Crystal record: BaLa2Se3 (P-3m1)

The starting structure is a calculated one from the Open Quantum Materials Database.

How was it computed?
Our DFT code relaxed the cell in r2SCAN, with our DFT code's soft PAW datasets, plane waves to 500 eV, Gaussian smearing of 0.1 eV. A copy was also relaxed with the hybrid HSE06 (our DFT code).

Computing times, on virtual CPUs of a shared AMD EPYC server
Method | k-points | One run
r2SCAN (our DFT code) | 11×11×4 | 57 s on 1 CPU
MS0 (VASP) | 11×11×4 | not given
r2SCAN+SOC (our DFT code) | 11×11×4 | 70 s on 2 CPUs
HSE06 (our DFT code) | 9×9×3 | 55 s on 6 CPUs
One run is the wall time to compute the 6-atom cell from scratch, at fixed geometry with those k-points, plus any analysis of its bands, orbitals and charges, which differs between methods.

The plasma energy is the unscreened one, from the bands' slopes on the Fermi surface, which was sampled on a fine grid of its own, and not on the k-mesh. It is not the plasmon's energy, which is shifted by transitions between bands. Among metals that have been measured, Drude fits to optical data mostly come within 10% of such values for simple and noble metals. They are up to about 40% lower for transition metals and their compounds, and lower still for strongly correlated ones. The mean over directions is a root mean square. The resistivity is only the part that phonons cause in a perfect, ordered crystal, by the Boltzmann equation with harmonic phonons and no thermal expansion. In tests, half of 74 compounds measured 1.1 to 2 times r2SCAN's value, or 1.2 to 2.1 times PBEsol's, in part from their defects. A quarter measured more, carbides often several times as much, and a few about a third less than was computed. The mean over directions is the inverse of the mean conductivity, and is near a polycrystal's value. HSE06 tends to make a metal's bands too wide and its moments too large, so a GGA is often nearer to measurement.

What does the calculation predict?
Property | Method and value
Formation energy (eV/atom) | r2SCAN gives −2.284, HSE06 gives −2.216
Volume per atom (Å³) | r2SCAN gives 30.75, HSE06 gives 30.43
Resistivity from phonons at 300 K (mean over directions), in μΩ cm | r2SCAN gives 42.2
Drude plasma energy (mean over directions), in eV | r2SCAN gives 3.07

It has no band gap in r2SCAN. It has none in HSE06 either. PBEsol in our DFT code disagrees on the resistivity from phonons at 300 K (mean over directions), giving 31.5 μΩ cm.

What is known of its stability?
At 0 K, r2SCAN finds no imaginary vibration in a supercell of 192 atoms.

Where are the atoms?
The crystal is trigonal (P-3m1). Its primitive cell in extended XYZ format, in Å:
6
Lattice="4.4073 0 0 -2.2037 3.8168 0 0 0 10.9668" pbc="T T T"
Se 0 0 5.483
Se 0 2.545 8.932
Se 2.204 1.272 2.035
Ba 0 0 0
La 0 2.545 3.804
La 2.204 1.272 7.163